Relaxed structures: TiMoSeS

A uniaxial stress strained TiMoSeS along [11-20]. Positive strain is tensile. The atoms and the rest of the lattice relaxed, so that the only stress is the imposed one.

TiMoSeS (P3m1), -1.5% uniaxial strain along [11-20], relaxed in PBEsol (VASP):
{"group": "Cm", "cell": {"a": 5.669, "b": 3.21, "c": 6.626, "beta": 90.0}, "sites": [["Mo", "2a", 0.0002, 0, 0.982], ["S", "2a", 0.3309, 0, 0.7467], ["Se", "2a", 0.1688, 0.5, 0.2546], ["Ti", "2a", 0, 0, 0.5167]]}

TiMoSeS (P3m1), -0.75% uniaxial strain along [11-20], relaxed in PBEsol (VASP):
{"group": "Cm", "cell": {"a": 5.657, "b": 3.234, "c": 6.613, "beta": 90.0}, "sites": [["Mo", "2a", 0.0001, 0, 0.9821], ["S", "2a", 0.3321, 0, 0.7468], ["Se", "2a", 0.1678, 0.5, 0.2546], ["Ti", "2a", 0.5, 0.5, 0.5166]]}

TiMoSeS (P3m1), +0.75% uniaxial strain along [11-20], relaxed in PBEsol (VASP):
{"group": "Cm", "cell": {"a": 5.632, "b": 3.283, "c": 6.587, "beta": 90.0}, "sites": [["Mo", "2a", 0.0001, 0, 0.9821], ["S", "2a", 0.1655, 0.5, 0.7469], ["Se", "2a", 0.3344, 0, 0.2545], ["Ti", "2a", 0.5, 0.5, 0.5165]]}

TiMoSeS (P3m1), +1.5% uniaxial strain along [11-20], relaxed in PBEsol (VASP):
{"group": "Cm", "cell": {"a": 5.619, "b": 3.308, "c": 6.574, "beta": 90.0}, "sites": [["Mo", "2a", 0.0002, 0, 0.9821], ["S", "2a", 0.1643, 0.5, 0.747], ["Se", "2a", 0.3356, 0, 0.2544], ["Ti", "2a", 0.5, 0.5, 0.5165]]}

TiMoSeS (P3m1), +1.5% uniaxial strain along [11-20], other dimensions held, relaxed in PBEsol (VASP):
{"group": "Cm", "cell": {"a": 5.644, "b": 3.308, "c": 6.6, "beta": 90.0}, "sites": [["Mo", "2a", 0.0002, 0, 0.9819], ["S", "2a", 0.1648, 0.5, 0.7472], ["Se", "2a", 0.335, 0, 0.2543], ["Ti", "2a", 0.5, 0.5, 0.5166]]}
